Relaxed structures: LiAl3

In LiAl3, every Li atom was replaced by Sc, Mo or Lu. Each began in the structure of LiAl3, and the atoms and the lattice relaxed within its symmetry.

LiAl3 (Pm-3m), relaxed in LDA (VASP):
{"group": "Pm-3m", "cell": {"a": 3.971}, "sites": [["Al", "3c", 0, 0.5, 0.5], ["Li", "1a", 0, 0, 0]]}

MoAl3 (Pm-3m), spin-polarized, unstable to distortion according to a learned potential, relaxed in r2SCAN (our DFT code):
{"group": "Pm-3m", "cell": {"a": 3.923}, "sites": [["Al", "3c", 0, 0.5, 0.5], ["Mo", "1a", 0, 0, 0]]}

MoAl3 (Pm-3m), spin-polarized, unstable to distortion according to a learned potential, relaxed in PBE (SIESTA):
{"group": "Pm-3m", "cell": {"a": 3.943}, "sites": [["Al", "3c", 0, 0.5, 0.5], ["Mo", "1a", 0, 0, 0]]}

ScAl3 (Pm-3m), held on the lattice of LiAl3, relaxed in PBEsol (our DFT code):
{"group": "Pm-3m", "cell": {"a": 4.001}, "sites": [["Al", "3c", 0, 0.5, 0.5], ["Sc", "1a", 0, 0, 0]]}

ScAl3 (Pm-3m), held on the lattice of LiAl3, relaxed in r2SCAN (our DFT code):
{"group": "Pm-3m", "cell": {"a": 4.001}, "sites": [["Al", "3c", 0, 0.5, 0.5], ["Sc", "1a", 0, 0, 0]]}

ScAl3 (Pm-3m), held on the lattice of LiAl3, relaxed in PBE (SIESTA):
{"group": "Pm-3m", "cell": {"a": 4.029}, "sites": [["Al", "3c", 0, 0.5, 0.5], ["Sc", "1a", 0, 0, 0]]}
